Relaxed structures: PdIn

In PdIn, one Pd atom in 16 was replaced by Ga, Mo or Sb. All runs used one cell of 32 atoms, in which the atoms and the lattice relaxed.

Ga substituting for Pd in PdIn (Pm-3m), 1 in 16, relaxed in r2SCAN:
{"group": "Fm-3m", "cell": {"a": 13.117}, "sites": [["Ga", "4a", 0, 0, 0], ["In", "32f", 0.1241, 0.1241, 0.3759], ["In", "32f", 0.1278, 0.1278, 0.1278], ["Pd", "4b", 0, 0, 0.5], ["Pd", "8c", 0.25, 0.25, 0.25], ["Pd", "24d", 0, 0.25, 0.25], ["Pd", "24e", 0, 0, 0.2486]]}

Ga substituting for Pd in PdIn (Pm-3m), 1 in 16, relaxed in PBEsol:
{"group": "Fm-3m", "cell": {"a": 13.045}, "sites": [["Ga", "4a", 0, 0, 0], ["In", "32f", 0.1242, 0.1242, 0.3758], ["In", "32f", 0.1277, 0.1277, 0.1277], ["Pd", "4b", 0, 0, 0.5], ["Pd", "8c", 0.25, 0.25, 0.25], ["Pd", "24d", 0, 0.25, 0.25], ["Pd", "24e", 0, 0, 0.2489]]}

Ga substituting for Pd in PdIn (Pm-3m), 1 in 16, relaxed in r2SCAN+SOC:
{"group": "Fm-3m", "cell": {"a": 13.112}, "sites": [["Ga", "4a", 0, 0, 0], ["In", "32f", 0.1241, 0.1241, 0.3759], ["In", "32f", 0.1278, 0.1278, 0.1278], ["Pd", "4b", 0, 0, 0.5], ["Pd", "8c", 0.25, 0.25, 0.25], ["Pd", "24d", 0, 0.25, 0.25], ["Pd", "24e", 0, 0, 0.2486]]}

Ga substituting for Pd in PdIn (Pm-3m), 1 in 16, relaxed in HSE06:
{"group": "Fm-3m", "cell": {"a": 13.128}, "sites": [["Ga", "4a", 0, 0, 0], ["In", "32f", 0.1239, 0.1239, 0.3761], ["In", "32f", 0.1281, 0.1281, 0.1281], ["Pd", "4b", 0, 0, 0.5], ["Pd", "8c", 0.25, 0.25, 0.25], ["Pd", "24d", 0, 0.25, 0.25], ["Pd", "24e", 0, 0, 0.2478]]}

Mo substituting for Pd in PdIn (Pm-3m), 1 in 16, relaxed in r2SCAN:
{"group": "Fm-3m", "cell": {"a": 13.078}, "sites": [["In", "32f", 0.1246, 0.1246, 0.3754], ["In", "32f", 0.1253, 0.1253, 0.1253], ["Mo", "4a", 0, 0, 0], ["Pd", "4b", 0, 0, 0.5], ["Pd", "8c", 0.25, 0.25, 0.25], ["Pd", "24d", 0, 0.25, 0.25], ["Pd", "24e", 0, 0, 0.2487]]}

Mo substituting for Pd in PdIn (Pm-3m), 1 in 16, relaxed in PBEsol:
{"group": "Fm-3m", "cell": {"a": 12.997}, "sites": [["In", "32f", 0.1245, 0.1245, 0.3755], ["In", "32f", 0.1255, 0.1255, 0.1255], ["Mo", "4a", 0, 0, 0], ["Pd", "4b", 0, 0, 0.5], ["Pd", "8c", 0.25, 0.25, 0.25], ["Pd", "24d", 0, 0.25, 0.25], ["Pd", "24e", 0, 0, 0.2482]]}

Mo substituting for Pd in PdIn (Pm-3m), 1 in 16, relaxed in r2SCAN+SOC:
{"group": "Fm-3m", "cell": {"a": 13.075}, "sites": [["In", "32f", 0.1245, 0.1245, 0.3755], ["In", "32f", 0.1253, 0.1253, 0.1253], ["Mo", "4a", 0, 0, 0], ["Pd", "4b", 0, 0, 0.5], ["Pd", "8c", 0.25, 0.25, 0.25], ["Pd", "24d", 0, 0.25, 0.25], ["Pd", "24e", 0, 0, 0.2485]]}

Mo substituting for Pd in PdIn (Pm-3m), 1 in 16, relaxed in HSE06:
{"group": "Fm-3m", "cell": {"a": 13.085}, "sites": [["In", "32f", 0.1246, 0.1246, 0.3754], ["In", "32f", 0.1249, 0.1249, 0.1249], ["Mo", "4a", 0, 0, 0], ["Pd", "4b", 0, 0, 0.5], ["Pd", "8c", 0.25, 0.25, 0.25], ["Pd", "24d", 0, 0.25, 0.25], ["Pd", "24e", 0, 0, 0.2485]]}

Sb substituting for Pd in PdIn (Pm-3m), 1 in 16, relaxed in r2SCAN:
{"group": "Fm-3m", "cell": {"a": 13.206}, "sites": [["In", "32f", 0.1229, 0.1229, 0.3771], ["In", "32f", 0.1317, 0.1317, 0.1317], ["Pd", "4b", 0, 0, 0.5], ["Pd", "8c", 0.25, 0.25, 0.25], ["Pd", "24d", 0, 0.25, 0.25], ["Pd", "24e", 0, 0, 0.2477], ["Sb", "4a", 0, 0, 0]]}

Sb substituting for Pd in PdIn (Pm-3m), 1 in 16, relaxed in PBEsol:
{"group": "Fm-3m", "cell": {"a": 13.125}, "sites": [["In", "32f", 0.123, 0.123, 0.377], ["In", "32f", 0.1315, 0.1315, 0.1315], ["Pd", "4b", 0, 0, 0.5], ["Pd", "8c", 0.25, 0.25, 0.25], ["Pd", "24d", 0, 0.25, 0.25], ["Pd", "24e", 0, 0, 0.247], ["Sb", "4a", 0, 0, 0]]}

Sb substituting for Pd in PdIn (Pm-3m), 1 in 16, relaxed in r2SCAN+SOC:
{"group": "Fm-3m", "cell": {"a": 13.201}, "sites": [["In", "32f", 0.1229, 0.1229, 0.3771], ["In", "32f", 0.1317, 0.1317, 0.1317], ["Pd", "4b", 0, 0, 0.5], ["Pd", "8c", 0.25, 0.25, 0.25], ["Pd", "24d", 0, 0.25, 0.25], ["Pd", "24e", 0, 0, 0.2478], ["Sb", "4a", 0, 0, 0]]}

Sb substituting for Pd in PdIn (Pm-3m), 1 in 16, relaxed in HSE06:
{"group": "Fm-3m", "cell": {"a": 13.206}, "sites": [["In", "32f", 0.1228, 0.1228, 0.3772], ["In", "32f", 0.1318, 0.1318, 0.1318], ["Pd", "4b", 0, 0, 0.5], ["Pd", "8c", 0.25, 0.25, 0.25], ["Pd", "24d", 0, 0.25, 0.25], ["Pd", "24e", 0, 0, 0.2468], ["Sb", "4a", 0, 0, 0]]}
